Trigonal Mn7CoO12 from first principles

The starting structure is that of Mn7CdO12 (R-3), with Cd replaced by Co.

Method
VASP relaxed the atoms and the lattice in PBE+U, with PBE PAW potentials (O, Mn_pv, Co), a 520 eV cutoff, Gaussian smearing of 0.05 eV, U = 3.9 eV on Mn d, U = 3.32 eV on Co d and 4×4×4 k-points along the computed cell's own vectors. r2SCAN was run once at that geometry, with no U, from the same starting spins. The spins are collinear and spin–orbit coupling is left out, so no moment has an orbital part. An atom's moment is the part within a sphere round it, so the atoms' moments needn't add up to the cell's. In a test, such moments on V to Ni lay typically 0.2 to 0.4 μB from measured ordered moments. In a test, a search of spin orders like the one below ended with antiparallel spins for three in four known antiferromagnets, and with parallel ones for seven in eight ferromagnets.

Computing times, on virtual CPUs of a shared server
Method | k-points | Work | Runs | Total CPU time
PBE+U (VASP) | 4×4×4 | 1 cell of 20 atoms, relaxed | 19 | 11 h
r2SCAN (VASP) | 4×4×4 | 1 cell of 20 atoms, fixed geometry | 1 | 45 min
A total includes any relaxation, mostly from another method's geometry, and further runs for band edges, spin states, other properties or references, whose cells and meshes can differ.

A machine-learned potential finds that the relaxed structure, once disturbed, distorts and gains about 26 meV per atom or more. In a metal, r2SCAN tends to overstate moments. The PBE+U formation energy is against the pure elements, each relaxed by the same method but with no U on Mn or Co. It includes the fitted corrections of Wang et al. (2021) that the Materials Project uses: −0.687 eV for each O, −1.668 eV for each Mn and −1.638 eV for each Co. In a test on known compounds, such values lay typically 0.05 eV per atom from measured enthalpies, and over 0.18 in one case of ten. It doesn't show whether the crystal is stable against other compounds.

Structure
The crystal is trigonal (R-3). Its 20-atom cell in POSCAR format:
Mn7CoO12
1.0
5.3176 3.0701 2.1231
-5.3176 3.0701 2.1231
0 -6.1402 2.1231
O Mn Co
12 7 1
Direct
0.7955 0.1326 0.316
0.316 0.7955 0.1326
0.1326 0.316 0.7955
0.2045 0.8674 0.684
0.684 0.2045 0.8674
0.8674 0.684 0.2045
0.8336 0.5472 0.6995
0.6995 0.8336 0.5472
0.5472 0.6995 0.8336
0.1664 0.4528 0.3005
0.3005 0.1664 0.4528
0.4528 0.3005 0.1664
0 0.5 0.5
0.5 0 0.5
0.5 0.5 0
0.5 0 0
0 0.5 0
0 0 0.5
0.5 0.5 0.5
0 0 0

Spin moments in μB, in the same order of atoms:
PBE+U: −0.04 −0.04 −0.04 −0.04 −0.04 −0.04 −0.06 −0.06 −0.06 −0.06 −0.06 −0.06 3.97 3.97 3.97 3.86 3.86 3.86 3.47 2.80
r2SCAN: 0.02 0.02 0.02 0.02 0.02 0.02 0.00 0.00 0.00 0.00 0.00 0.00 3.83 3.83 3.83 3.64 3.64 3.64 3.28 2.53

Results
Net spin moment of the 20-atom cell: PBE+U gives 30.00 μB, r2SCAN gives 29.29 μB
Formation energy: PBE+U gives −1.805 eV/atom
Volume: PBE+U gives 10.40 Å³ per atom

In PBE+U the state given has parallel spins, and no gap or one of under 0.1 eV. Its spins started with sizes of 5 μB on Mn and 4 μB on Co. The crystal was first relaxed from a start with parallel spins, and two other patterns of signs were then tried at that geometry. The first state is the one given. The nearest other had antiparallel spins that cancel, and lay 42 meV per atom of Co or Mn above it. An order that wasn't tried may lie lower. The relaxation kept the symmetry of the atoms and their starting spins. Any distortions of under 0.02 Å were then averaged out. r2SCAN reached another spin state than PBE+U did.